Relaxed structures: C20H8Cl2Mn2O8S2

In C20H8Cl2Mn2O8S2, every Cl atom was replaced by F, Br or I. Each began in the structure of C20H8Cl2Mn2O8S2, and the atoms and the lattice relaxed within its symmetry.

C20H8Cl2Mn2O8S2 (P-1), relaxed in r2SCAN+rVV10 (our DFT code) (doubtful):
{"group": "P-1", "cell": {"a": 8.087, "b": 8.724, "c": 9.302, "alpha": 67.86, "beta": 68.07, "gamma": 66.21}, "sites": [["C", "2i", 0.0102, 0.0402, 0.2896], ["C", "2i", 0.041, 0.6969, 0.4651], ["C", "2i", 0.1336, 0.1813, 0.5391], ["C", "2i", 0.1505, 0.0089, 0.6232], ["C", "2i", 0.1873, 0.9179, 0.2852], ["C", "2i", 0.1936, 0.3684, 0.0873], ["C", "2i", 0.1976, 0.1763, 0.9251], ["C", "2i", 0.2001, 0.7468, 0.3769], ["C", "2i", 0.3594, 0.4193, 0.7974], ["C", "2i", 0.4434, 0.7367, 0.99], ["Cl", "2i", 0.3324, 0.2493, 0.4426], ["H", "2i", 0.0062, 0.8246, 0.775], ["H", "2i", 0.0541, 0.5644, 0.5369], ["H", "2i", 0.2873, 0.914, 0.623], ["H", "2i", 0.3347, 0.6508, 0.3833], ["Mn", "2i", 0.371, 0.2309, 0.9658], ["O", "2i", 0.0789, 0.4646, 0.1573], ["O", "2i", 0.0911, 0.1419, 0.9003], ["O", "2i", 0.3322, 0.7126, 0.9607], ["O", "2i", 0.3425, 0.546, 0.6957], ["S", "2i", 0.399, 0.9732, 0.1854]]}

C20H8Cl2Mn2O8S2 (P-1), relaxed in rVV10 (our DFT code):
{"group": "P-1", "cell": {"a": 8.077, "b": 8.781, "c": 9.342, "alpha": 68.13, "beta": 68.43, "gamma": 66.53}, "sites": [["C", "2i", 0.0082, 0.0402, 0.2898], ["C", "2i", 0.0378, 0.6983, 0.4648], ["C", "2i", 0.1371, 0.1806, 0.5407], ["C", "2i", 0.1535, 0.0088, 0.6245], ["C", "2i", 0.1856, 0.9184, 0.2867], ["C", "2i", 0.194, 0.3698, 0.0896], ["C", "2i", 0.194, 0.1792, 0.9247], ["C", "2i", 0.1979, 0.7481, 0.3783], ["C", "2i", 0.3607, 0.4214, 0.7962], ["C", "2i", 0.4398, 0.737, 0.9892], ["Cl", "2i", 0.3375, 0.249, 0.4459], ["H", "2i", 0.0078, 0.8253, 0.7748], ["H", "2i", 0.0506, 0.5664, 0.5364], ["H", "2i", 0.2905, 0.9144, 0.6255], ["H", "2i", 0.3326, 0.6525, 0.3857], ["Mn", "2i", 0.3709, 0.2328, 0.9658], ["O", "2i", 0.0804, 0.4645, 0.162], ["O", "2i", 0.0856, 0.1453, 0.8996], ["O", "2i", 0.3264, 0.7148, 0.959], ["O", "2i", 0.3454, 0.5476, 0.6937], ["S", "2i", 0.3996, 0.9734, 0.1879]]}

C20H8Cl2Mn2O8S2 (P-1), relaxed in LDA (CP2K):
{"group": "P-1", "cell": {"a": 7.941, "b": 8.56, "c": 9.049, "alpha": 68.04, "beta": 68.07, "gamma": 66.26}, "sites": [["C", "2i", 0.0068, 0.0421, 0.292], ["C", "2i", 0.0388, 0.6931, 0.4683], ["C", "2i", 0.1388, 0.1833, 0.5335], ["C", "2i", 0.1561, 0.008, 0.6181], ["C", "2i", 0.1864, 0.9177, 0.2853], ["C", "2i", 0.1925, 0.369, 0.0873], ["C", "2i", 0.1971, 0.1771, 0.9244], ["C", "2i", 0.2001, 0.7437, 0.377], ["C", "2i", 0.3589, 0.4199, 0.7974], ["C", "2i", 0.4451, 0.7352, 0.9903], ["Cl", "2i", 0.3395, 0.2531, 0.433], ["H", "2i", 0.0097, 0.8191, 0.7735], ["H", "2i", 0.0522, 0.5571, 0.5417], ["H", "2i", 0.297, 0.9109, 0.6156], ["H", "2i", 0.3385, 0.6447, 0.3807], ["Mn", "2i", 0.3707, 0.2308, 0.9655], ["O", "2i", 0.0738, 0.4688, 0.1586], ["O", "2i", 0.0871, 0.1428, 0.8983], ["O", "2i", 0.3314, 0.7086, 0.961], ["O", "2i", 0.342, 0.5514, 0.6938], ["S", "2i", 0.4008, 0.974, 0.1859]]}

C20H8F2Mn2O8S2 (P-1), relaxed in rVV10 (our DFT code):
{"group": "P-1", "cell": {"a": 7.98, "b": 8.915, "c": 9.495, "alpha": 63.62, "beta": 65.65, "gamma": 67.05}, "sites": [["C", "2i", 0.0166, 0.9523, 0.7052], ["C", "2i", 0.0239, 0.2948, 0.5079], ["C", "2i", 0.1488, 0.7459, 0.3911], ["C", "2i", 0.1547, 0.9177, 0.2919], ["C", "2i", 0.1903, 0.1629, 0.5081], ["C", "2i", 0.1909, 0.9918, 0.6049], ["C", "2i", 0.2004, 0.3697, 0.0693], ["C", "2i", 0.206, 0.1844, 0.9085], ["C", "2i", 0.3908, 0.4275, 0.7715], ["C", "2i", 0.4314, 0.7422, 0.9939], ["F", "2i", 0.3593, 0.2057, 0.4074], ["H", "2i", 0.0174, 0.818, 0.7795], ["H", "2i", 0.0294, 0.4263, 0.4269], ["H", "2i", 0.279, 0.6432, 0.3945], ["H", "2i", 0.3236, 0.8914, 0.6019], ["Mn", "2i", 0.3817, 0.2345, 0.9532], ["O", "2i", 0.0866, 0.4643, 0.1368], ["O", "2i", 0.1005, 0.1511, 0.8804], ["O", "2i", 0.321, 0.7252, 0.9572], ["O", "2i", 0.3856, 0.5558, 0.6607], ["S", "2i", 0.3826, 0.9672, 0.1898]]}

C20H8F2Mn2O8S2 (P-1), relaxed in LDA (CP2K):
{"group": "P-1", "cell": {"a": 7.807, "b": 8.683, "c": 9.193, "alpha": 64.51, "beta": 65.39, "gamma": 66.64}, "sites": [["C", "2i", 0.0195, 0.9486, 0.7036], ["C", "2i", 0.0217, 0.2954, 0.5074], ["C", "2i", 0.1528, 0.7457, 0.3878], ["C", "2i", 0.1558, 0.9197, 0.2895], ["C", "2i", 0.1926, 0.1619, 0.5032], ["C", "2i", 0.1955, 0.9886, 0.5998], ["C", "2i", 0.1965, 0.3691, 0.0714], ["C", "2i", 0.2059, 0.1804, 0.9119], ["C", "2i", 0.3845, 0.4221, 0.7775], ["C", "2i", 0.4376, 0.7405, 0.9932], ["F", "2i", 0.362, 0.205, 0.3989], ["H", "2i", 0.0217, 0.8112, 0.7785], ["H", "2i", 0.026, 0.4297, 0.4252], ["H", "2i", 0.2883, 0.6407, 0.3872], ["H", "2i", 0.3336, 0.8862, 0.5935], ["Mn", "2i", 0.3793, 0.2315, 0.9559], ["O", "2i", 0.0786, 0.4695, 0.1388], ["O", "2i", 0.0986, 0.146, 0.8828], ["O", "2i", 0.326, 0.7186, 0.9577], ["O", "2i", 0.3762, 0.5535, 0.6661], ["S", "2i", 0.3847, 0.9699, 0.1868]]}

C20H8Br2Mn2O8S2 (P-1), relaxed in rVV10 (our DFT code):
{"group": "P-1", "cell": {"a": 8.151, "b": 8.807, "c": 9.332, "alpha": 68.49, "beta": 68.71, "gamma": 66.75}, "sites": [["Br", "2i", 0.3465, 0.2545, 0.4494], ["C", "2i", 0.0149, 0.0404, 0.2879], ["C", "2i", 0.0428, 0.7002, 0.4602], ["C", "2i", 0.1294, 0.1791, 0.5465], ["C", "2i", 0.1453, 0.0084, 0.6287], ["C", "2i", 0.1901, 0.9191, 0.2852], ["C", "2i", 0.195, 0.178, 0.9253], ["C", "2i", 0.1953, 0.369, 0.0891], ["C", "2i", 0.2016, 0.7497, 0.3756], ["C", "2i", 0.3591, 0.4193, 0.7969], ["C", "2i", 0.441, 0.7364, 0.9906], ["H", "2i", 0.0005, 0.8258, 0.7754], ["H", "2i", 0.0556, 0.5687, 0.5301], ["H", "2i", 0.2801, 0.9141, 0.6311], ["H", "2i", 0.3345, 0.6542, 0.383], ["Mn", "2i", 0.3708, 0.2322, 0.9657], ["O", "2i", 0.082, 0.4636, 0.1608], ["O", "2i", 0.0862, 0.1445, 0.9016], ["O", "2i", 0.3273, 0.7137, 0.9623], ["O", "2i", 0.3423, 0.545, 0.6952], ["S", "2i", 0.4014, 0.9742, 0.1869]]}

C20H8Br2Mn2O8S2 (P-1), relaxed in LDA (CP2K):
{"group": "P-1", "cell": {"a": 8.023, "b": 8.593, "c": 9.013, "alpha": 68.51, "beta": 68.35, "gamma": 66.39}, "sites": [["Br", "2i", 0.3494, 0.257, 0.4433], ["C", "2i", 0.0136, 0.0435, 0.2898], ["C", "2i", 0.0434, 0.6963, 0.4613], ["C", "2i", 0.1308, 0.1801, 0.5427], ["C", "2i", 0.1479, 0.0059, 0.6242], ["C", "2i", 0.1908, 0.9193, 0.2837], ["C", "2i", 0.1944, 0.3678, 0.0877], ["C", "2i", 0.1983, 0.1758, 0.9249], ["C", "2i", 0.2034, 0.7464, 0.3734], ["C", "2i", 0.3573, 0.4169, 0.7976], ["C", "2i", 0.4462, 0.7348, 0.9921], ["H", "2i", 0.0022, 0.8186, 0.7736], ["H", "2i", 0.0572, 0.5604, 0.532], ["H", "2i", 0.2867, 0.9092, 0.6235], ["H", "2i", 0.3398, 0.6473, 0.3775], ["Mn", "2i", 0.3708, 0.2299, 0.9654], ["O", "2i", 0.0766, 0.4671, 0.1592], ["O", "2i", 0.0878, 0.1421, 0.9003], ["O", "2i", 0.332, 0.7078, 0.9652], ["O", "2i", 0.3391, 0.5474, 0.6945], ["S", "2i", 0.4024, 0.9752, 0.1855]]}

C20H8I2Mn2O8S2 (P-1), relaxed in rVV10 (our DFT code):
{"group": "P-1", "cell": {"a": 8.206, "b": 8.878, "c": 9.434, "alpha": 68.97, "beta": 69.65, "gamma": 67.44}, "sites": [["C", "2i", 0.0265, 0.0402, 0.2826], ["C", "2i", 0.0511, 0.7063, 0.4563], ["C", "2i", 0.1185, 0.1751, 0.5522], ["C", "2i", 0.1318, 0.0074, 0.6357], ["C", "2i", 0.1956, 0.176, 0.9256], ["C", "2i", 0.1985, 0.9206, 0.282], ["C", "2i", 0.1992, 0.3657, 0.0856], ["C", "2i", 0.2086, 0.7543, 0.3733], ["C", "2i", 0.3568, 0.4152, 0.7999], ["C", "2i", 0.4397, 0.7368, 0.9942], ["H", "2i", 0.0122, 0.1716, 0.2184], ["H", "2i", 0.0634, 0.5765, 0.5257], ["H", "2i", 0.2637, 0.9137, 0.6412], ["H", "2i", 0.3394, 0.6599, 0.3815], ["I", "2i", 0.3549, 0.258, 0.4502], ["Mn", "2i", 0.3716, 0.2302, 0.9651], ["O", "2i", 0.0858, 0.144, 0.9024], ["O", "2i", 0.0866, 0.4596, 0.1541], ["O", "2i", 0.3248, 0.7134, 0.9691], ["O", "2i", 0.3373, 0.5404, 0.7014], ["S", "2i", 0.4066, 0.9754, 0.1829]]}

C20H8I2Mn2O8S2 (P-1), relaxed in LDA (CP2K):
{"group": "P-1", "cell": {"a": 8.088, "b": 8.662, "c": 9.098, "alpha": 69.0, "beta": 69.27, "gamma": 67.22}, "sites": [["C", "2i", 0.0261, 0.0433, 0.2851], ["C", "2i", 0.0505, 0.7022, 0.4558], ["C", "2i", 0.1201, 0.1757, 0.5496], ["C", "2i", 0.1338, 0.0045, 0.6312], ["C", "2i", 0.1994, 0.9205, 0.2806], ["C", "2i", 0.1994, 0.1736, 0.9255], ["C", "2i", 0.1994, 0.3642, 0.0844], ["C", "2i", 0.2094, 0.7505, 0.3702], ["C", "2i", 0.3562, 0.4123, 0.8002], ["C", "2i", 0.4448, 0.7349, 0.9957], ["H", "2i", 0.0124, 0.1789, 0.2214], ["H", "2i", 0.063, 0.568, 0.525], ["H", "2i", 0.2689, 0.9079, 0.6336], ["H", "2i", 0.3428, 0.6521, 0.3747], ["I", "2i", 0.3591, 0.2595, 0.4466], ["Mn", "2i", 0.372, 0.2277, 0.9649], ["O", "2i", 0.0829, 0.4623, 0.153], ["O", "2i", 0.0882, 0.1413, 0.9011], ["O", "2i", 0.3299, 0.7065, 0.9721], ["O", "2i", 0.336, 0.5421, 0.7001], ["S", "2i", 0.4077, 0.9762, 0.1816]]}
